Relaxed structures: HfTiNi4

In HfTiNi4, one Ni atom in 16 was replaced by Co, Cu or Pt. All runs used one cell of 24 atoms, in which the atoms and the lattice relaxed.

HfTiNi4 (F-43m), relaxed in PBEsol (our DFT code):
{"group": "F-43m", "cell": {"a": 6.729}, "sites": [["Hf", "4a", 0, 0, 0], ["Ni", "16e", 0.1246, 0.1246, 0.6246], ["Ti", "4c", 0.25, 0.25, 0.25]]}

HfTiNi4 (F-43m), relaxed in BEEF-vdW (VASP):
{"group": "F-43m", "cell": {"a": 6.842}, "sites": [["Hf", "4a", 0, 0, 0], ["Ni", "16e", 0.1246, 0.1246, 0.6246], ["Ti", "4c", 0.25, 0.25, 0.25]]}

HfTiNi4 (F-43m), relaxed in r2SCAN+rVV10 (our DFT code):
{"group": "F-43m", "cell": {"a": 6.736}, "sites": [["Hf", "4a", 0, 0, 0], ["Ni", "16e", 0.1245, 0.1245, 0.6245], ["Ti", "4c", 0.25, 0.25, 0.25]]}

HfTiNi4 (F-43m), relaxed in HSE06 (our DFT code):
{"group": "F-43m", "cell": {"a": 6.763}, "sites": [["Hf", "4a", 0, 0, 0], ["Ni", "16e", 0.1244, 0.1244, 0.6244], ["Ti", "4c", 0.25, 0.25, 0.25]]}

Co substituting for Ni in HfTiNi4 (F-43m), 1 in 16, relaxed in r2SCAN (our DFT code):
{"group": "R3m", "cell": {"a": 9.538, "c": 11.731}, "sites": [["Co", "3a", 0, 0, 0.3751], ["Hf", "3a", 0, 0, 0.0059], ["Hf", "9b", 0.1683, 0.3366, 0.3314], ["Ni", "9b", 0.083, 0.166, 0.5408], ["Ni", "9b", 0.1668, 0.3337, 0.7089], ["Ni", "9b", 0.1676, 0.0838, 0.2092], ["Ni", "18c", 0.0005, 0.2497, 0.8748], ["Ti", "3a", 0, 0, 0.7568], ["Ti", "9b", 0.171, 0.3419, 0.0809]]}

Co substituting for Ni in HfTiNi4 (F-43m), 1 in 16, relaxed in PBEsol (our DFT code):
{"group": "R3m", "cell": {"a": 9.499, "c": 11.676}, "sites": [["Co", "3a", 0, 0, 0.3755], ["Hf", "3a", 0, 0, 0.006], ["Hf", "9b", 0.1684, 0.3367, 0.3314], ["Ni", "9b", 0.083, 0.166, 0.5411], ["Ni", "9b", 0.1673, 0.3346, 0.7088], ["Ni", "9b", 0.1675, 0.0837, 0.2096], ["Ni", "18c", 0.0005, 0.2497, 0.8744], ["Ti", "3a", 0, 0, 0.757], ["Ti", "9b", 0.1708, 0.3416, 0.0807]]}

Co substituting for Ni in HfTiNi4 (F-43m), 1 in 16, relaxed in BEEF-vdW (VASP):
{"group": "R3m", "cell": {"a": 9.656, "c": 11.873}, "sites": [["Co", "3a", 0, 0, 0.3752], ["Hf", "3a", 0, 0, 0.006], ["Hf", "9b", 0.1683, 0.3366, 0.3314], ["Ni", "9b", 0.083, 0.1661, 0.5408], ["Ni", "9b", 0.167, 0.334, 0.7088], ["Ni", "9b", 0.1675, 0.0837, 0.2094], ["Ni", "18c", 0.0004, 0.2496, 0.8747], ["Ti", "3a", 0, 0, 0.7571], ["Ti", "9b", 0.171, 0.3419, 0.0808]]}

Co substituting for Ni in HfTiNi4 (F-43m), 1 in 16, relaxed in r2SCAN+rVV10 (our DFT code):
{"group": "R3m", "cell": {"a": 9.508, "c": 11.689}, "sites": [["Co", "3a", 0, 0, 0.3754], ["Hf", "3a", 0, 0, 0.0037], ["Hf", "9b", 0.1675, 0.3349, 0.3321], ["Ni", "9b", 0.0829, 0.1659, 0.5413], ["Ni", "9b", 0.1669, 0.3338, 0.7089], ["Ni", "9b", 0.1674, 0.0837, 0.2088], ["Ni", "18c", 0.0006, 0.2499, 0.8747], ["Ti", "3a", 0, 0, 0.7534], ["Ti", "9b", 0.1699, 0.3398, 0.0819]]}

Co substituting for Ni in HfTiNi4 (F-43m), 1 in 16, relaxed in HSE06 (our DFT code):
{"group": "R3m", "cell": {"a": 9.526, "c": 11.814}, "sites": [["Co", "3a", 0, 0, 0.3712], ["Hf", "3a", 0, 0, 0.0159], ["Hf", "9b", 0.1728, 0.3457, 0.3281], ["Ni", "9b", 0.0062, 0.5031, 0.3762], ["Ni", "9b", 0.0835, 0.167, 0.5353], ["Ni", "9b", 0.1693, 0.0847, 0.2085], ["Ni", "18c", 0.0005, 0.2492, 0.877], ["Ti", "3a", 0, 0, 0.7734], ["Ti", "9b", 0.1757, 0.3515, 0.0778]]}

Cu substituting for Ni in HfTiNi4 (F-43m), 1 in 16, relaxed in r2SCAN (our DFT code):
{"group": "R3m", "cell": {"a": 9.583, "c": 11.708}, "sites": [["Cu", "3a", 0, 0, 0.6228], ["Hf", "3a", 0, 0, 0.0117], ["Hf", "9b", 0.1677, 0.3354, 0.3306], ["Ni", "9b", 0.003, 0.5015, 0.6247], ["Ni", "9b", 0.0836, 0.1672, 0.7914], ["Ni", "9b", 0.166, 0.083, 0.4555], ["Ni", "18c", 0.0826, 0.4152, 0.7928], ["Ti", "3a", 0, 0, 0.2607], ["Ti", "9b", 0.1736, 0.3471, 0.5806]]}

Cu substituting for Ni in HfTiNi4 (F-43m), 1 in 16, relaxed in PBEsol (our DFT code):
{"group": "R3m", "cell": {"a": 9.544, "c": 11.647}, "sites": [["Cu", "3a", 0, 0, 0.6232], ["Hf", "3a", 0, 0, 0.0106], ["Hf", "9b", 0.1675, 0.3351, 0.331], ["Ni", "9b", 0.0013, 0.5007, 0.6243], ["Ni", "9b", 0.0836, 0.1671, 0.7918], ["Ni", "9b", 0.1662, 0.0831, 0.4561], ["Ni", "18c", 0.0826, 0.4154, 0.792], ["Ti", "3a", 0, 0, 0.2603], ["Ti", "9b", 0.1735, 0.3469, 0.5816]]}

Cu substituting for Ni in HfTiNi4 (F-43m), 1 in 16, relaxed in BEEF-vdW (VASP):
{"group": "R3m", "cell": {"a": 9.705, "c": 11.845}, "sites": [["Cu", "3a", 0, 0, 0.6225], ["Hf", "3a", 0, 0, 0.0117], ["Hf", "9b", 0.1676, 0.3352, 0.3308], ["Ni", "9b", 0.0034, 0.5017, 0.6245], ["Ni", "9b", 0.0836, 0.1672, 0.791], ["Ni", "9b", 0.1662, 0.0831, 0.4552], ["Ni", "18c", 0.0824, 0.4152, 0.7927], ["Ti", "3a", 0, 0, 0.2609], ["Ti", "9b", 0.1739, 0.3479, 0.5814]]}

Cu substituting for Ni in HfTiNi4 (F-43m), 1 in 16, relaxed in r2SCAN+rVV10 (our DFT code):
{"group": "R3m", "cell": {"a": 9.555, "c": 11.658}, "sites": [["Cu", "3a", 0, 0, 0.6234], ["Hf", "3a", 0, 0, 0.0082], ["Hf", "9b", 0.1671, 0.3343, 0.3314], ["Ni", "9b", 0.0015, 0.5008, 0.6245], ["Ni", "9b", 0.0837, 0.1673, 0.7918], ["Ni", "9b", 0.1661, 0.0831, 0.4563], ["Ni", "18c", 0.083, 0.4156, 0.7922], ["Ti", "3a", 0, 0, 0.2578], ["Ti", "9b", 0.1723, 0.3446, 0.5819]]}

Cu substituting for Ni in HfTiNi4 (F-43m), 1 in 16, relaxed in HSE06 (our DFT code):
{"group": "R3m", "cell": {"a": 9.588, "c": 11.791}, "sites": [["Cu", "3a", 0, 0, 0.384], ["Hf", "3a", 0, 0, 0.9719], ["Hf", "9b", 0.0061, 0.503, 0.0054], ["Ni", "9b", 0.0831, 0.1663, 0.551], ["Ni", "9b", 0.1674, 0.0837, 0.2153], ["Ni", "9b", 0.1763, 0.3526, 0.7076], ["Ni", "18c", 0.0009, 0.2537, 0.8687], ["Ti", "3a", 0, 0, 0.7285], ["Ti", "9b", 0.0266, 0.5133, 0.7552]]}

Pt substituting for Ni in HfTiNi4 (F-43m), 1 in 16, relaxed in r2SCAN (our DFT code):
{"group": "R3m", "cell": {"a": 9.555, "c": 11.961}, "sites": [["Hf", "3a", 0, 0, 0.99], ["Hf", "9b", 0.0009, 0.5004, 0.0036], ["Ni", "9b", 0.0832, 0.1664, 0.5487], ["Ni", "9b", 0.167, 0.0835, 0.2004], ["Ni", "9b", 0.1683, 0.3366, 0.7064], ["Ni", "18c", 0.0007, 0.2513, 0.8714], ["Pt", "3a", 0, 0, 0.3758], ["Ti", "3a", 0, 0, 0.7451], ["Ti", "9b", 0.0112, 0.5056, 0.7611]]}

Pt substituting for Ni in HfTiNi4 (F-43m), 1 in 16, relaxed in PBEsol (our DFT code):
{"group": "R3m", "cell": {"a": 9.517, "c": 11.897}, "sites": [["Hf", "3a", 0, 0, 0.9913], ["Hf", "9b", 0.0003, 0.5001, 0.0035], ["Ni", "9b", 0.0833, 0.1667, 0.5483], ["Ni", "9b", 0.1673, 0.0836, 0.2007], ["Ni", "9b", 0.1682, 0.3364, 0.7065], ["Ni", "18c", 0.0006, 0.2509, 0.8716], ["Pt", "3a", 0, 0, 0.3755], ["Ti", "3a", 0, 0, 0.7458], ["Ti", "9b", 0.0099, 0.5049, 0.7602]]}

Pt substituting for Ni in HfTiNi4 (F-43m), 1 in 16, relaxed in BEEF-vdW (VASP):
{"group": "R3m", "cell": {"a": 9.667, "c": 12.109}, "sites": [["Hf", "3a", 0, 0, 0.9912], ["Hf", "9b", 0.0011, 0.5005, 0.0036], ["Ni", "9b", 0.0833, 0.1665, 0.5489], ["Ni", "9b", 0.1672, 0.0836, 0.2009], ["Ni", "9b", 0.1689, 0.3378, 0.706], ["Ni", "18c", 0.0005, 0.2509, 0.8708], ["Pt", "3a", 0, 0, 0.3758], ["Ti", "3a", 0, 0, 0.7462], ["Ti", "9b", 0.01, 0.505, 0.7613]]}

Pt substituting for Ni in HfTiNi4 (F-43m), 1 in 16, relaxed in r2SCAN+rVV10 (our DFT code):
{"group": "R3m", "cell": {"a": 9.529, "c": 11.902}, "sites": [["Hf", "3a", 0, 0, 0.9927], ["Hf", "9b", 0.167, 0.3339, 0.3359], ["Ni", "9b", 0.0833, 0.1666, 0.5482], ["Ni", "9b", 0.1672, 0.0836, 0.2004], ["Ni", "9b", 0.1677, 0.3354, 0.7068], ["Ni", "18c", 0.0008, 0.2511, 0.8722], ["Pt", "3a", 0, 0, 0.3754], ["Ti", "3a", 0, 0, 0.7481], ["Ti", "9b", 0.0087, 0.5043, 0.7589]]}

Pt substituting for Ni in HfTiNi4 (F-43m), 1 in 16, relaxed in HSE06 (our DFT code):
{"group": "R3m", "cell": {"a": 9.53, "c": 12.082}, "sites": [["Hf", "3a", 0, 0, 0.986], ["Hf", "9b", 0.0039, 0.5019, 0.0062], ["Ni", "9b", 0.083, 0.166, 0.5514], ["Ni", "9b", 0.1665, 0.0833, 0.2017], ["Ni", "9b", 0.1723, 0.3446, 0.7043], ["Ni", "18c", 0.0005, 0.2515, 0.8667], ["Pt", "3a", 0, 0, 0.3783], ["Ti", "3a", 0, 0, 0.7431], ["Ti", "9b", 0.015, 0.5075, 0.7673]]}
